HfSnO (P3m1)

HfSnO was built from HfZrO (P3m1) by replacing Zr by Sn.

Method
r2SCAN: meta-GGA DFT (our DFT code), gave the structure
HSE06: hybrid DFT (our DFT code), relaxed for itself
PBEsol: plane-wave DFT (our DFT code), relaxed for itself

Computing times, on virtual CPUs of a shared Intel Xeon server
Method | k-points | One run
r2SCAN (our DFT code) | 13×13×8 | 66 s on 1 CPU
r2SCAN (VASP) | 13×13×8 | not given
PBEsol (our DFT code) | 13×13×8 | 60 s on 1 CPU
SCAN+rVV10 (VASP) | 13×13×8 | not given
r2SCAN+rVV10 (our DFT code) | 13×13×8 | 2.5 min on 1 CPU
HSE06 (our DFT code) | 11×11×7 | 53 s on 6 CPUs
RPA@r2SCAN (VASP) | n/a | not given
One run is the wall time to compute the 3-atom cell from scratch, at fixed geometry with those k-points, plus any analysis of its bands, orbitals and charges, which differs between methods. The RPA's time for a cell covers about twenty starts of its program, on the primitive cell and several k-meshes, which count as one run.

An atom moved by 0.8 Å as the cell relaxed, so its bonds may not be those that it was built with. The cell's proportions changed by 23% as it relaxed. The Fermi velocity is from interpolated bands, which at times puts it 10 to 20% too low. HSE06 tends to make a metal's bands too wide and its moments too large, so a GGA is often nearer to measurement. The density of states is a broadened average over interpolated bands, and can be 20% or more from the value at the Fermi level itself.

Structure
data_HfSnO
_symmetry_space_group_name_H-M 'P3m1'
_symmetry_Int_Tables_number 156
_cell_length_a 3.341
_cell_length_b 3.341
_cell_length_c 6.562
_cell_angle_alpha 90
_cell_angle_beta 90
_cell_angle_gamma 120
loop_
_atom_site_label
_atom_site_fract_x
_atom_site_fract_y
_atom_site_fract_z
O1 0.6667 0.3333 0.8739
Sn1 0.3333 0.6667 0.3653
Hf1 0 0 0.9862

Properties
Property | r2SCAN | HSE06 | PBEsol
Formation energy (eV/atom) | −1.622 | −1.546 | −1.566
Volume per atom (Å³) | 21.14 | 21.47 | 20.48
Bulk modulus (GPa) | n/a | 42 | 46
Density of states at E_F (states/eV per atom) | 0.26 | 0.23 | 0.30
Highest phonon at Γ (cm⁻¹) | 410 | 420 | 401
Mean Fermi velocity (10⁵ m/s) | 7.9 | 8.9 | 6.9

It has no band gap in r2SCAN, and the states at the Fermi level are mainly Hf d and Sn p. It has none in HSE06 either.

Stability
At 0 K, r2SCAN finds no imaginary vibration at the zone centre, though the machine-learned potential MACE-MPA-0 finds almost no stiffness against one strain. The RPA's numerical error is about 5 meV per atom in a crystal with a clear gap and 15 in one without, or at times three times that, so it doesn't resolve smaller differences. In RPA@r2SCAN (VASP), at the r2SCAN geometry, this crystal's formation energy from the elements is −1.553 eV/atom.